Relaxed structures from a DFT study of La on Al's site in Y3Al5O12 (Ia-3d)

They can include metastable forms and reference structures, such as a clean host or a free molecule. Learned potentials proposed many of the starting structures, and made any amorphous part.

A periodic cell (Al19LaO48Y12), relaxed in r2SCAN:
80
Lattice="6.0052 6.0052 -6.0052 6.0052 6.0052 6.0052 6.0052 -6.0052 -6.0052" pbc="T T T"
O 11.649 0.838 -9.89
Al 10.489 0.031 -8.867
O 13.258 2.441 -8.611
O 9.315 1.227 -8.335
Al 12.001 2.991 -7.515
O 8.425 3.42 -7.191
O 7.773 -0.406 -6.619
O 6.843 -3.885 -6.371
O 11.401 1.767 -6.413
O 12.593 4.203 -6.372
Y 14.895 4.473 -6.074
Al 8.997 -1.508 -6.018
Al 6.006 0 -6.007
Y 8.974 1.501 -6.014
Al 9.151 4.482 -5.976
O 6.661 1.728 -5.646
O 10.209 -0.364 -5.426
O 13.74 6.367 -5.352
O 8.128 5.641 -5.169
O 8.447 -2.603 -4.761
O 14.41 2.637 -4.788
O 9.685 3.307 -4.781
Y 6.073 -2.883 -4.476
Al 5.976 2.86 -4.483
Y 12.007 2.971 -4.504
O 12.373 0.655 -4.278
O 6.373 -0.58 -4.204
O 11.604 5.395 -4.24
O 8.643 1.219 -3.609
O 15.432 4.821 -3.588
O 9.409 7.253 -3.568
O 7.192 3.586 -3.422
O 13.231 8.403 -3.372
O 4.779 2.327 -3.309
Y 10.48 -0.066 -3.122
Al 3.004 -3.003 -3.005
Y 4.502 0.004 -2.973
Al 7.516 0.011 -2.993
Al 3.004 3.003 -3.004
Al 9.009 3.003 -3.005
Al 10.502 5.994 -3.016
Y 13.513 6 -3.036
Y 7.543 6.074 -2.886
O 13.238 3.679 -2.699
O 4.787 -2.399 -2.637
O 10.827 2.419 -2.587
O 8.611 -1.246 -2.442
O 2.586 1.186 -2.42
O 9.376 4.786 -2.399
O 6.413 0.611 -1.769
O 11.645 6.586 -1.804
O 5.647 5.351 -1.73
Y 6.012 3.036 -1.505
Al 12.042 3.145 -1.525
Y 11.947 8.889 -1.536
O 8.334 2.697 -1.228
O 3.608 3.37 -1.22
O 9.572 8.61 -1.249
O 9.892 0.363 -0.838
O 4.278 -0.362 -0.657
O 7.809 6.372 -0.583
O 11.357 4.277 -0.363
La 0.003 0 -0.001
Al 6.006 0 -0.002
Al 8.868 1.523 -0.033
Y 9.044 4.506 0.004
Al 6.007 6.006 -0.001
Al 9.022 7.515 0.009
Y 3.121 1.532 0.066
O 5.425 1.803 0.363
O 6.617 4.238 0.405
O 11.175 9.888 0.362
O 10.245 6.414 0.61
O 9.592 2.585 1.183
Al 6.017 3.015 1.507
O 8.703 4.777 2.325
O 4.76 3.566 2.602
Al 7.53 5.975 2.859
Al 3.004 3.003 3.001
O 6.37 5.169 3.883

A periodic cell (Al19LaO48Y12, charge +2), relaxed in r2SCAN:
80
Lattice="6.0052 6.0052 -6.0052 6.0052 6.0052 6.0052 6.0052 -6.0052 -6.0052" pbc="T T T"
O 11.183 0.733 -10.356
Al 14.981 3.005 -8.976
Al 10.361 -0.016 -8.9
O 13.173 2.369 -8.707
O 9.282 1.248 -8.368
Al 12.007 3.006 -7.529
O 8.389 3.508 -7.164
O 7.742 -0.395 -6.646
O 11.373 1.786 -6.464
O 12.636 4.186 -6.372
O 6.847 -3.858 -6.28
Al 8.948 -1.511 -6.058
Al 12.022 0.046 -6.143
Y 8.946 1.524 -6.053
Y 14.986 4.441 -5.897
Al 9.234 4.475 -5.935
O 6.64 1.738 -5.666
O 10.216 -0.367 -5.59
O 13.769 6.333 -5.381
O 8.176 5.622 -5.114
O 14.409 2.599 -4.772
O 9.72 3.271 -4.752
O 8.431 -2.502 -4.702
Y 6.011 -2.804 -4.491
Al 5.989 2.879 -4.491
Y 12.004 2.958 -4.515
O 12.369 0.685 -4.416
O 6.377 -0.571 -4.182
O 11.601 5.39 -4.248
O 8.659 1.167 -3.663
O 15.333 4.749 -3.539
O 9.39 7.238 -3.525
Y 10.476 -0.174 -3.417
O 7.232 3.525 -3.383
O 13.229 8.428 -3.385
O 4.761 2.349 -3.325
Al 2.978 -2.906 -2.959
Y 4.484 0.03 -2.959
Al 7.533 0.01 -2.953
Al 9.048 2.898 -2.971
Al 14.966 2.957 -2.958
Al 10.499 5.97 -3.016
Y 13.445 5.982 -3.002
Y 7.596 5.946 -2.949
O 13.188 3.647 -2.683
O 4.774 -2.341 -2.592
O 10.84 2.225 -2.506
O 2.488 1.169 -2.38
O 9.394 4.725 -2.411
O 8.722 -1.137 -2.272
O 5.67 5.441 -1.911
O 6.402 0.628 -1.772
O 11.611 6.588 -1.803
Y 11.883 8.836 -1.571
Y 6.022 2.977 -1.514
Al 12.023 3.098 -1.5
O 8.443 2.557 -1.169
O 3.606 3.333 -1.198
O 9.546 8.646 -1.228
O 7.819 6.377 -0.671
O 4.293 -0.328 -0.628
O 11.344 4.284 -0.386
Al 6.039 -0.017 -0.018
Y 9.053 4.536 -0.026
Al 11.996 6.017 0.005
Al 9.005 7.507 -0.013
Y 3.212 1.579 0.185
Al 8.849 1.626 0.256
O 6.596 4.261 0.322
O 11.282 9.987 0.34
O 5.476 1.795 0.372
O 10.283 0.497 0.493
O 10.236 6.422 0.598
O 9.575 2.792 1.292
Al 6.034 3.049 1.482
O 8.711 4.844 2.294
O 4.709 3.513 2.537
Al 7.518 6.015 2.708
O 6.315 5.087 3.601
La 6.37 5.942 5.616

A periodic cell (Al19LaO48Y12, charge +2, atomic moments summing to 1.8 μB), relaxed in r2SCAN:
80
Lattice="6.0052 6.0052 -6.0052 6.0052 6.0052 6.0052 6.0052 -6.0052 -6.0052" pbc="T T T"
O 11.668 0.823 -9.897
Al 10.48 0.026 -8.86
O 13.251 2.441 -8.607
O 9.325 1.235 -8.333
Al 11.986 2.994 -7.503
O 8.399 3.432 -7.189
O 7.772 -0.398 -6.619
O 6.836 -3.898 -6.36
O 11.399 1.765 -6.405
O 12.594 4.203 -6.372
Al 8.998 -1.497 -6.029
Al 6.007 -0.001 -6.007
Y 8.979 1.502 -6.012
Al 9.156 4.475 -5.977
Y 14.868 4.464 -6.044
O 6.653 1.733 -5.645
O 10.21 -0.366 -5.421
O 13.745 6.366 -5.363
O 8.119 5.659 -5.17
O 8.451 -2.604 -4.764
O 14.409 2.629 -4.782
O 9.684 3.314 -4.775
Y 6.041 -2.854 -4.469
Al 5.976 2.855 -4.477
Y 12.005 2.977 -4.499
O 12.372 0.646 -4.273
O 6.372 -0.584 -4.204
O 11.615 5.393 -4.24
O 8.631 1.228 -3.611
O 15.442 4.823 -3.614
O 9.414 7.247 -3.571
O 7.189 3.61 -3.433
O 13.24 8.4 -3.382
O 4.774 2.327 -3.314
Y 10.465 -0.026 -3.148
Al 3.005 -3.003 -3.005
Al 9.009 -2.999 -3.007
Y 4.499 0.004 -2.975
Al 7.504 0.023 -2.994
Al 9.009 3.004 -3.004
Al 10.516 5.98 -3.014
Y 13.516 6.001 -3.034
Y 7.554 6.036 -2.852
O 13.244 3.678 -2.694
O 4.781 -2.395 -2.63
O 10.827 2.397 -2.578
O 8.608 -1.24 -2.438
O 2.576 1.185 -2.396
O 9.385 4.779 -2.397
O 6.402 0.611 -1.77
O 11.646 6.589 -1.804
O 5.646 5.36 -1.733
Y 6.013 3.029 -1.507
Al 12.041 3.147 -1.532
Y 11.983 8.858 -1.546
O 8.333 2.693 -1.233
O 3.611 3.382 -1.229
O 9.566 8.605 -1.248
O 9.904 0.352 -0.834
O 4.272 -0.36 -0.647
O 7.808 6.372 -0.583
O 11.366 4.271 -0.364
Al 6.006 0 -0.002
Y 3.15 1.548 0.025
Al 8.863 1.531 -0.031
Y 9.04 4.504 0.004
Al 6.006 6.005 0
Al 9.021 7.503 0.023
La 12.009 12.006 0
O 11.176 9.893 0.346
O 5.423 1.802 0.362
O 6.62 4.242 0.397
O 10.249 6.405 0.612
O 9.619 2.574 1.182
Al 6.033 3.01 1.493
O 8.693 4.771 2.325
O 4.769 3.562 2.599
Al 7.539 5.98 2.853
Al 9.009 9.009 3
O 6.352 5.181 3.891

A periodic cell (Al19LaO48Y12, charge -2), relaxed in r2SCAN:
80
Lattice="6.0052 6.0052 -6.0052 6.0052 6.0052 6.0052 6.0052 -6.0052 -6.0052" pbc="T T T"
O 11.636 0.791 -9.964
Al 10.497 0.029 -8.891
O 13.243 2.397 -8.64
O 9.333 1.229 -8.354
Al 12.014 2.99 -7.534
O 8.487 3.411 -7.203
O 7.778 -0.417 -6.622
O 6.804 -3.949 -6.388
O 11.406 1.768 -6.433
O 12.586 4.204 -6.401
Y 15.028 4.492 -6.178
Al 8.999 -1.52 -6.015
Al 12.002 0.003 -6.002
Y 8.987 1.499 -5.999
Al 9.139 4.488 -5.983
Al 12.03 5.992 -6.011
O 6.685 1.714 -5.633
O 10.214 -0.387 -5.444
O 13.731 6.382 -5.338
O 8.068 5.629 -5.219
O 8.408 -2.628 -4.787
O 14.426 2.631 -4.788
O 9.675 3.327 -4.781
Y 6.056 -2.941 -4.494
Y 12.026 2.974 -4.521
Al 6.018 2.802 -4.437
O 12.394 0.673 -4.301
O 6.372 -0.583 -4.219
O 11.599 5.396 -4.245
O 8.643 1.225 -3.603
O 9.389 7.231 -3.616
O 15.423 4.814 -3.536
O 7.213 3.575 -3.395
O 13.239 8.418 -3.38
O 4.809 2.295 -3.261
Al 2.998 -2.993 -2.997
Y 10.503 -0.162 -3.001
Y 4.539 0.001 -2.966
Al 7.526 0.011 -3.011
Al 9.026 2.993 -2.999
Al 10.497 6.003 -3.024
Y 13.511 6.018 -3.038
Y 7.521 6.053 -2.947
O 4.802 -2.399 -2.654
O 13.243 3.664 -2.688
O 10.825 2.476 -2.603
O 8.545 -1.285 -2.479
O 2.621 1.202 -2.439
O 9.369 4.798 -2.407
O 6.436 0.608 -1.771
O 11.63 6.572 -1.808
O 5.652 5.356 -1.741
Y 6.011 3.044 -1.484
Al 12.044 3.127 -1.524
Y 11.854 9.017 -1.517
O 9.544 8.536 -1.292
O 8.307 2.749 -1.209
O 3.609 3.359 -1.216
O 9.853 0.544 -0.861
O 4.278 -0.357 -0.656
O 7.805 6.363 -0.591
O 11.368 4.271 -0.363
Y 3.073 1.514 0.037
Al 8.814 1.575 0.002
Y 9.055 4.528 -0.008
Al 12.019 6.019 -0.019
Al 9.013 7.519 0.004
O 5.429 1.793 0.351
O 6.618 4.241 0.415
O 11.156 9.844 0.538
O 10.251 6.426 0.602
O 9.584 2.618 1.196
Al 6.021 3.002 1.506
O 8.761 4.804 2.289
O 4.726 3.534 2.525
Al 7.585 6.013 2.793
Al 2.993 2.987 2.979
Al 9.023 9.02 2.985
O 6.557 5.15 3.831
La 5.909 5.898 5.895

A periodic cell (Al19LaO48Y12, charge -2, atomic moments summing to 1.4 μB), relaxed in r2SCAN:
80
Lattice="6.0052 6.0052 -6.0052 6.0052 6.0052 6.0052 6.0052 -6.0052 -6.0052" pbc="T T T"
O 11.543 0.817 -9.908
Al 10.464 0.008 -8.841
O 13.268 2.437 -8.575
O 9.297 1.216 -8.325
Al 12.001 3 -7.521
O 8.461 3.401 -7.205
O 7.774 -0.418 -6.618
O 6.824 -3.901 -6.475
O 11.401 1.767 -6.427
O 12.585 4.209 -6.379
Y 14.985 4.486 -6.125
Al 9.006 -1.513 -6.018
Al 6.007 0 -6.006
Y 8.974 1.489 -6.001
Al 9.178 4.458 -6
O 6.666 1.725 -5.642
O 10.215 -0.372 -5.433
O 13.737 6.37 -5.347
O 8.111 5.537 -5.19
O 8.443 -2.569 -4.751
O 14.418 2.641 -4.791
O 9.694 3.293 -4.791
Y 6.122 -2.974 -4.485
Al 5.999 2.835 -4.458
Y 12.016 2.965 -4.523
O 12.377 0.659 -4.283
O 6.378 -0.572 -4.21
O 11.593 5.396 -4.24
O 8.647 1.217 -3.603
O 15.412 4.807 -3.552
O 9.443 7.261 -3.571
O 7.205 3.554 -3.403
O 13.228 8.412 -3.365
O 4.792 2.318 -3.293
Al 3.004 -3.002 -3.004
Y 10.491 -0.116 -3.033
Y 4.52 -0.005 -2.966
Al 7.521 0.011 -3.002
Al 3.004 3.003 -3.005
Al 9.009 3.003 -3.004
Al 10.498 5.995 -3.007
Y 13.501 6.011 -3.042
Y 7.524 6.121 -2.976
O 13.226 3.687 -2.717
O 4.791 -2.406 -2.642
O 10.814 2.454 -2.607
O 2.606 1.199 -2.456
O 8.576 -1.256 -2.438
O 9.371 4.789 -2.406
O 6.428 0.609 -1.768
O 11.64 6.578 -1.798
O 5.641 5.346 -1.726
Y 6.002 3.04 -1.491
Al 12.019 3.171 -1.549
Y 11.896 8.981 -1.522
O 9.575 8.573 -1.258
O 8.324 2.714 -1.218
O 3.6 3.364 -1.218
O 9.907 0.469 -0.82
O 4.282 -0.363 -0.661
O 7.804 6.376 -0.575
O 11.353 4.281 -0.366
La 0.001 -0.001 -0.001
Al 6.007 0 -0.002
Al 8.841 1.549 -0.009
Y 9.045 4.515 -0.007
Al 6.006 6.006 -0.002
Al 9.012 7.519 0.009
Y 3.033 1.519 0.115
O 5.435 1.797 0.369
O 6.616 4.239 0.418
O 11.194 9.905 0.467
O 10.244 6.424 0.609
O 9.559 2.605 1.197
Al 6.018 3.006 1.512
O 8.722 4.79 2.317
O 4.75 3.568 2.567
Al 7.554 5.998 2.833
Al 3.003 3.003 3.001
O 6.474 5.189 3.899

A periodic cell (Al19LaO48Y12, charge -1, atomic moments summing to 0.7 μB), relaxed in r2SCAN:
80
Lattice="6.0052 6.0052 -6.0052 6.0052 6.0052 6.0052 6.0052 -6.0052 -6.0052" pbc="T T T"
O 11.648 0.807 -9.936
Al 10.497 0.029 -8.881
O 13.251 2.416 -8.627
O 9.33 1.228 -8.345
Al 12.009 2.988 -7.525
O 8.456 3.417 -7.197
O 7.778 -0.415 -6.622
O 6.82 -3.926 -6.379
O 11.406 1.765 -6.425
O 12.596 4.201 -6.39
Y 14.969 4.478 -6.138
Al 9 -1.515 -6.018
Al 12.006 0 -6.002
Y 8.983 1.498 -6.006
Al 9.146 4.486 -5.981
Al 12.025 5.994 -6.009
O 6.673 1.723 -5.641
O 10.213 -0.381 -5.432
O 13.739 6.372 -5.348
O 8.09 5.636 -5.203
O 8.428 -2.618 -4.776
O 14.424 2.634 -4.79
O 9.681 3.319 -4.781
Y 6.065 -2.91 -4.484
Al 6.003 2.83 -4.457
Y 12.018 2.969 -4.512
O 12.386 0.66 -4.288
O 6.372 -0.583 -4.214
O 11.602 5.394 -4.244
O 8.645 1.22 -3.603
O 15.433 4.817 -3.565
O 9.4 7.238 -3.594
O 7.208 3.581 -3.407
O 13.237 8.412 -3.376
O 4.798 2.311 -3.286
Y 10.49 -0.125 -3.059
Al 3.001 -2.998 -2.998
Y 4.521 0.003 -2.97
Al 7.519 0.012 -3.005
Al 9.023 2.994 -3.002
Al 10.503 5.996 -3.021
Y 13.515 6.008 -3.038
Y 7.537 6.058 -2.915
O 13.244 3.67 -2.692
O 4.796 -2.4 -2.645
O 10.829 2.443 -2.592
O 8.569 -1.27 -2.467
O 2.608 1.197 -2.43
O 9.377 4.789 -2.404
O 6.427 0.607 -1.77
O 11.637 6.583 -1.808
O 5.653 5.353 -1.736
Y 6.015 3.039 -1.495
Al 12.046 3.135 -1.524
Y 11.892 8.958 -1.531
O 9.554 8.561 -1.274
O 8.323 2.723 -1.218
O 3.611 3.365 -1.221
O 9.881 0.461 -0.842
O 4.281 -0.36 -0.656
O 7.808 6.363 -0.589
O 11.365 4.274 -0.363
Y 3.103 1.525 0.049
Al 8.841 1.552 -0.013
Y 9.052 4.514 -0.001
Al 12.018 6.013 -0.015
Al 9.017 7.511 0.008
O 5.429 1.795 0.354
O 6.62 4.239 0.409
O 11.179 9.875 0.458
O 10.251 6.419 0.605
O 9.592 2.601 1.193
Al 6.024 3.005 1.502
O 8.736 4.791 2.307
O 4.742 3.542 2.553
Al 7.564 5.996 2.825
Al 2.997 2.99 2.985
Al 9.019 9.017 2.99
O 6.474 5.168 3.865
La 5.962 5.956 5.951

A periodic cell (Al19LaO48Y12, charge +1, atomic moments summing to 0.9 μB), relaxed in r2SCAN:
80
Lattice="6.0052 6.0052 -6.0052 6.0052 6.0052 6.0052 6.0052 -6.0052 -6.0052" pbc="T T T"
O 11.666 0.824 -9.893
Al 10.488 0.026 -8.861
O 13.252 2.431 -8.609
O 9.323 1.23 -8.335
Al 11.993 2.993 -7.51
O 8.41 3.422 -7.191
O 7.773 -0.404 -6.618
O 6.839 -3.892 -6.369
O 11.399 1.766 -6.411
O 12.594 4.204 -6.374
Y 14.885 4.473 -6.071
Al 8.998 -1.506 -6.022
Al 6.007 0 -6.008
Y 8.98 1.5 -6.01
Al 9.148 4.478 -5.975
O 6.657 1.732 -5.646
O 10.208 -0.366 -5.424
O 13.744 6.368 -5.359
O 8.118 5.643 -5.168
O 8.447 -2.607 -4.763
O 14.41 2.636 -4.785
O 9.685 3.309 -4.779
Y 6.057 -2.866 -4.472
Al 5.975 2.856 -4.479
Y 12.008 2.975 -4.508
O 12.368 0.65 -4.275
O 6.37 -0.582 -4.206
O 11.609 5.396 -4.24
O 8.632 1.225 -3.609
O 15.439 4.823 -3.6
O 9.414 7.256 -3.566
O 7.188 3.597 -3.424
O 13.237 8.401 -3.377
O 4.778 2.326 -3.31
Y 10.459 -0.049 -3.128
Al 3.005 -3.003 -3.006
Y 4.502 0.004 -2.972
Al 7.511 0.011 -2.993
Al 3.004 3.003 -3.005
Al 9.009 3.003 -3.005
Al 10.508 5.994 -3.016
Y 13.512 6.001 -3.037
Y 7.564 6.055 -2.874
O 13.241 3.679 -2.697
O 4.784 -2.397 -2.634
O 10.829 2.408 -2.586
O 8.605 -1.25 -2.444
O 2.581 1.185 -2.408
O 9.386 4.781 -2.399
O 6.408 0.609 -1.77
O 11.647 6.589 -1.803
O 5.652 5.356 -1.731
Y 6.01 3.032 -1.498
Al 12.041 3.147 -1.529
Y 11.966 8.874 -1.544
O 8.333 2.697 -1.231
O 3.608 3.374 -1.225
O 9.567 8.611 -1.248
O 9.901 0.364 -0.838
O 4.273 -0.363 -0.651
O 7.81 6.373 -0.581
O 11.361 4.273 -0.363
Al 6.005 0.001 -0.002
Al 8.87 1.527 -0.034
Y 9.039 4.506 0.001
Al 6.006 6.005 0
Al 9.021 7.512 0.016
La 12.007 12.005 -0.001
Y 3.134 1.537 0.057
O 5.424 1.802 0.364
O 6.62 4.24 0.404
O 11.173 9.888 0.356
O 10.246 6.41 0.61
O 9.608 2.583 1.182
Al 6.025 3.013 1.501
O 8.696 4.775 2.327
O 4.769 3.573 2.602
Al 7.533 5.98 2.854
Al 3.006 3.005 2.997
O 6.357 5.185 3.89

A periodic cell (Al19LaO48Y12), relaxed in r2SCAN:
80
Lattice="6.0052 6.0052 -6.0052 6.0052 6.0052 6.0052 6.0052 -6.0052 -6.0052" pbc="T T T"
O 11.596 0.588 -10.255
Al 10.51 0 -9.011
O 13.131 2.431 -8.664
O 9.425 1.244 -8.423
Al 11.947 3.006 -7.528
O 8.43 3.365 -7.218
O 7.887 -0.348 -6.581
O 12.675 4.188 -6.483
O 6.583 -4.211 -6.373
O 11.36 1.812 -6.363
Al 9.071 -1.484 -6.006
Al 6.096 0.043 -5.966
Al 11.997 0.013 -5.996
Y 9.011 1.52 -5.967
Al 8.995 4.509 -5.999
Y 15.017 4.483 -6.05
O 6.671 1.816 -5.535
O 10.258 -0.354 -5.36
O 7.74 5.596 -5.435
O 13.892 6.353 -5.437
O 8.344 -2.528 -4.823
O 14.436 2.638 -4.8
O 9.59 3.456 -4.715
Y 6.001 -2.961 -4.528
Al 5.943 2.999 -4.49
Y 12.089 2.975 -4.528
O 12.018 5.204 -4.355
O 6.365 -0.594 -4.213
O 12.387 0.61 -4.211
O 9 7.355 -3.807
O 8.649 1.207 -3.601
O 15.43 4.76 -3.594
O 4.757 2.353 -3.36
O 7.126 3.574 -3.353
O 13.278 8.432 -3.414
Al 8.916 -2.96 -3.05
Y 4.492 0 -3.006
Al 7.507 0 -3.006
Y 10.521 -0.001 -3.006
Al 3.017 2.989 -2.993
Al 8.917 2.96 -2.962
Y 7.373 6.004 -3.005
La 10.505 6.005 -3.009
Y 13.654 6.004 -3.005
O 4.756 -2.353 -2.652
O 10.786 2.458 -2.641
O 13.278 3.577 -2.599
O 8.649 -1.207 -2.411
O 2.626 1.204 -2.396
O 9.003 4.656 -2.206
O 6.364 0.594 -1.798
O 5.59 5.416 -1.762
O 12.016 6.804 -1.658
Y 6.002 2.96 -1.485
Al 12.023 3.011 -1.512
Y 12.087 9.034 -1.483
O 9.588 8.553 -1.297
O 8.344 2.529 -1.19
O 3.654 3.355 -1.193
O 10.258 0.353 -0.653
O 7.74 6.412 -0.579
O 4.227 -0.367 -0.546
O 11.429 4.296 -0.459
Al 6.098 -0.045 -0.046
Y 2.925 1.521 -0.028
Al 9.072 1.483 -0.007
Y 8.931 4.484 0.02
Al 8.995 7.499 -0.013
O 6.583 4.211 0.36
O 11.36 10.198 0.35
O 5.423 1.708 0.452
O 10.232 6.371 0.54
O 9.659 2.649 1.186
Al 6.018 2.994 1.504
O 8.631 4.799 2.389
O 4.78 3.546 2.633
Al 9.022 3.015 2.986
Al 7.506 6.005 2.999
O 6.381 5.395 4.204
Al 5.992 5.992 5.988

A periodic cell (Al19LaO48Y12, charge +2), relaxed in r2SCAN:
80
Lattice="6.0052 6.0052 -6.0052 6.0052 6.0052 6.0052 6.0052 -6.0052 -6.0052" pbc="T T T"
O 11.609 0.609 -10.239
Al 10.52 -0.004 -9.006
Al 9.035 3.02 -8.985
O 13.18 2.412 -8.646
O 9.435 1.241 -8.401
Al 11.97 3.006 -7.515
O 8.431 3.366 -7.195
O 7.857 -0.361 -6.572
O 6.603 -4.206 -6.355
O 11.381 1.804 -6.364
O 12.651 4.223 -6.423
Al 9.057 -1.5 -5.991
Al 12.008 0.004 -6
Y 9.031 1.503 -5.999
Al 9.004 4.52 -5.992
Y 15.045 4.492 -6.026
Al 6.082 -0.005 -5.947
O 6.621 1.776 -5.604
O 10.262 -0.365 -5.384
O 7.769 5.629 -5.397
O 13.87 6.385 -5.447
O 8.398 -2.593 -4.784
O 14.423 2.639 -4.79
O 9.607 3.476 -4.69
Y 6.013 -2.966 -4.516
Y 12.108 2.911 -4.519
Al 5.926 2.98 -4.518
O 11.972 5.278 -4.363
O 6.362 -0.632 -4.214
O 12.394 0.604 -4.203
O 8.649 1.148 -3.653
O 9.218 7.254 -3.671
O 15.416 4.782 -3.603
O 4.743 2.364 -3.374
O 7.148 3.509 -3.395
O 13.289 8.435 -3.405
Al 8.984 -2.999 -3.004
Y 4.497 0.017 -2.984
Al 7.511 -0.043 -3.014
Y 10.527 -0.048 -3.016
Al 8.891 2.849 -3.034
Al 3 2.999 -2.984
Y 7.381 6.071 -3.018
Y 13.66 6.061 -3.031
La 10.519 5.649 -2.848
O 4.78 -2.364 -2.64
O 10.77 2.476 -2.64
O 13.244 3.606 -2.617
O 8.645 -1.233 -2.383
O 2.625 1.222 -2.373
O 8.901 4.518 -2.127
O 6.389 0.615 -1.822
O 5.624 5.404 -1.779
O 11.958 6.772 -1.717
Y 5.966 3.014 -1.507
Al 12.034 2.985 -1.503
Y 12.072 9.066 -1.509
O 8.327 2.517 -1.222
O 3.633 3.367 -1.202
O 9.628 8.594 -1.246
O 4.239 -0.364 -0.569
O 10.265 0.365 -0.646
O 7.763 6.413 -0.587
O 11.393 4.297 -0.493
Al 6.075 0.031 -0.083
Y 2.981 1.511 0.01
Al 9.095 1.493 0.004
Al 9.008 7.511 -0.004
Y 8.892 4.506 0.168
O 5.425 1.751 0.392
O 6.599 4.217 0.373
O 11.384 10.216 0.356
O 10.226 6.351 0.551
O 9.661 2.653 1.203
Al 6.02 2.985 1.503
O 8.639 4.805 2.436
O 4.801 3.582 2.636
Al 7.51 6.02 3.03
O 6.385 5.397 4.222
Al 6.01 6.003 5.998

A periodic cell (Al19LaO48Y12, charge +1, atomic moments summing to 0.9 μB), relaxed in r2SCAN:
80
Lattice="6.0052 6.0052 -6.0052 6.0052 6.0052 6.0052 6.0052 -6.0052 -6.0052" pbc="T T T"
O 11.599 0.6 -10.245
Al 10.517 -0.006 -9.003
O 13.164 2.409 -8.66
O 9.434 1.243 -8.405
Al 11.97 3.003 -7.522
O 8.433 3.364 -7.199
O 7.869 -0.359 -6.57
O 6.596 -4.207 -6.358
O 11.37 1.808 -6.363
O 12.673 4.199 -6.449
Al 9.06 -1.498 -5.991
Al 6.089 0.022 -5.966
Al 12.002 0.009 -5.997
Y 9.018 1.508 -5.979
Al 9 4.516 -5.992
Y 15.036 4.489 -6.033
O 6.638 1.79 -5.575
O 10.26 -0.362 -5.373
O 7.76 5.622 -5.408
O 13.887 6.373 -5.442
O 8.389 -2.586 -4.793
O 14.432 2.638 -4.785
O 9.593 3.474 -4.69
Y 6.012 -2.957 -4.523
Y 12.112 2.932 -4.527
Al 5.932 2.981 -4.506
O 11.999 5.248 -4.373
O 6.365 -0.622 -4.222
O 12.391 0.609 -4.197
O 9.175 7.265 -3.694
O 8.654 1.162 -3.628
O 15.42 4.774 -3.593
O 4.748 2.359 -3.363
O 7.139 3.523 -3.381
O 13.292 8.436 -3.411
Al 3.031 -2.987 -2.988
Al 8.976 -3.004 -3.017
Y 4.5 0.014 -2.99
Al 7.511 -0.038 -3.013
Y 10.526 -0.045 -3.012
Al 8.888 2.878 -3.002
Al 3.008 2.997 -2.979
Y 7.382 6.066 -3.021
Y 13.659 6.055 -3.031
La 10.517 5.69 -2.889
O 4.778 -2.361 -2.645
O 10.771 2.494 -2.641
O 13.256 3.596 -2.609
O 8.651 -1.233 -2.399
O 2.628 1.215 -2.37
O 8.881 4.565 -2.127
O 6.382 0.597 -1.817
O 5.617 5.41 -1.77
O 11.975 6.778 -1.713
Y 5.984 3 -1.498
Al 12.032 2.992 -1.505
Y 12.073 9.035 -1.497
O 9.614 8.586 -1.254
O 8.332 2.519 -1.204
O 3.642 3.362 -1.193
O 10.266 0.361 -0.652
O 4.239 -0.371 -0.558
O 7.75 6.423 -0.569
O 11.402 4.302 -0.491
Al 6.09 -0.002 -0.074
Y 2.981 1.51 0.017
Al 9.091 1.49 -0.001
Al 9.006 7.508 -0.001
Y 8.895 4.499 0.135
O 5.437 1.738 0.402
O 6.593 4.218 0.376
O 11.377 10.208 0.357
O 10.227 6.356 0.549
O 9.664 2.652 1.199
Al 6.02 2.983 1.505
O 8.639 4.804 2.427
O 4.8 3.572 2.637
Al 7.51 6.016 3.028
O 6.386 5.391 4.22
Al 6.003 5.997 5.995
